Relaxed structures: TaNb2VC2

In TaNb2VC2, every Nb atom was replaced by Zr or Hf. Each began in the structure of TaNb2VC2, and the atoms and the lattice relaxed within its symmetry.

TaNb2VC2 (Cm), relaxed in PBE (GPAW):
{"group": "Cm", "cell": {"a": 11.019, "b": 3.097, "c": 5.295, "beta": 117.39}, "sites": [["C", "2a", 0.4956, 0, 0.4908], ["C", "2a", 0.4968, 0.5, 0.0013], ["Nb", "2a", 0.1239, 0, 0.454], ["Nb", "2a", 0.1297, 0.5, 0.9551], ["Ta", "2a", 0.371, 0.5, 0.5467], ["V", "2a", 0.3831, 0, 0.052]]}

TaHf2VC2 (Cm), held on the lattice of TaNb2VC2, relaxed in PBE (GPAW):
{"group": "Cm", "cell": {"a": 11.018, "b": 3.098, "c": 5.295, "beta": 117.38}, "sites": [["C", "2a", 0.0082, 0, 0.0032], ["C", "2a", 0.0084, 0.5, 0.5127], ["Hf", "2a", 0.3661, 0, 0.0408], ["Hf", "2a", 0.372, 0.5, 0.5423], ["Ta", "2a", 0.1271, 0, 0.4514], ["V", "2a", 0.1182, 0.5, 0.9495]]}
